Relaxed structures: Zr2VRu3Si3

Biaxial strain was applied to Zr2VRu3Si3 in the (001) plane. Positive strain is tensile. Indices refer to the conventional cell of the ordered crystal (Amm2). On the hexagonal axes of the simpler crystal in which V and Zr aren't told apart, (001) is of the type {11-20}. The atoms and the rest of the lattice relaxed, so that the only stress is the imposed one.

Zr2VRu3Si3 (Amm2), spin-polarized, unstable to distortion according to a learned potential, relaxed in PBE (Quantum ESPRESSO):
{"group": "Amm2", "cell": {"a": 3.672, "b": 11.199, "c": 6.673}, "sites": [["Ru", "2a", 0, 0, 0.2424], ["Ru", "4d", 0, 0.1249, 0.8774], ["Si", "2b", 0.5, 0, 0.9776], ["Si", "4d", 0, 0.1561, 0.5091], ["V", "2b", 0.5, 0, 0.5809], ["Zr", "4e", 0.5, 0.2049, 0.213]]}

Zr2VRu3Si3 (Amm2), -2.4% biaxial strain in the (001) plane, spin-polarized, relaxed in PBE (Quantum ESPRESSO):
{"group": "Amm2", "cell": {"a": 3.584, "b": 10.93, "c": 6.807}, "sites": [["Ru", "2a", 0, 0, 0.2392], ["Ru", "4d", 0, 0.1269, 0.8768], ["Si", "2b", 0.5, 0, 0.973], ["Si", "4d", 0, 0.1553, 0.5107], ["V", "2b", 0.5, 0, 0.5832], ["Zr", "4e", 0.5, 0.2028, 0.2148]]}

Zr2VRu3Si3 (Amm2), -1.2% biaxial strain in the (001) plane, spin-polarized, relaxed in PBE (Quantum ESPRESSO):
{"group": "Amm2", "cell": {"a": 3.628, "b": 11.065, "c": 6.737}, "sites": [["Ru", "2a", 0, 0, 0.2409], ["Ru", "4d", 0, 0.1257, 0.8766], ["Si", "2b", 0.5, 0, 0.9768], ["Si", "4d", 0, 0.1558, 0.5093], ["V", "2b", 0.5, 0, 0.5829], ["Zr", "4e", 0.5, 0.2043, 0.2137]]}

Zr2VRu3Si3 (Amm2), +1.2% biaxial strain in the (001) plane, spin-polarized, relaxed in PBE (Quantum ESPRESSO):
{"group": "Amm2", "cell": {"a": 3.716, "b": 11.334, "c": 6.612}, "sites": [["Ru", "2a", 0, 0, 0.2442], ["Ru", "4d", 0, 0.1241, 0.8783], ["Si", "2b", 0.5, 0, 0.9782], ["Si", "4d", 0, 0.1563, 0.509], ["V", "2b", 0.5, 0, 0.5788], ["Zr", "4e", 0.5, 0.2054, 0.2121]]}

Zr2VRu3Si3 (Amm2), +2.4% biaxial strain in the (001) plane, spin-polarized, relaxed in PBE (Quantum ESPRESSO):
{"group": "Amm2", "cell": {"a": 3.76, "b": 11.468, "c": 6.552}, "sites": [["Ru", "2a", 0, 0, 0.7538], ["Ru", "4d", 0, 0.1234, 0.1207], ["Si", "2b", 0.5, 0, 0.0212], ["Si", "4d", 0, 0.1567, 0.4911], ["V", "2b", 0.5, 0, 0.4239], ["Zr", "4e", 0.5, 0.206, 0.7888]]}

Zr2VRu3Si3 (Amm2), +2.4% biaxial strain in the (001) plane, other dimensions held, spin-polarized, relaxed in PBE (Quantum ESPRESSO):
{"group": "Amm2", "cell": {"a": 3.76, "b": 11.468, "c": 6.673}, "sites": [["Ru", "2a", 0, 0, 0.2441], ["Ru", "4d", 0, 0.1237, 0.8787], ["Si", "2b", 0.5, 0, 0.9782], ["Si", "4d", 0, 0.1563, 0.5091], ["V", "2b", 0.5, 0, 0.5784], ["Zr", "4e", 0.5, 0.2053, 0.2118]]}
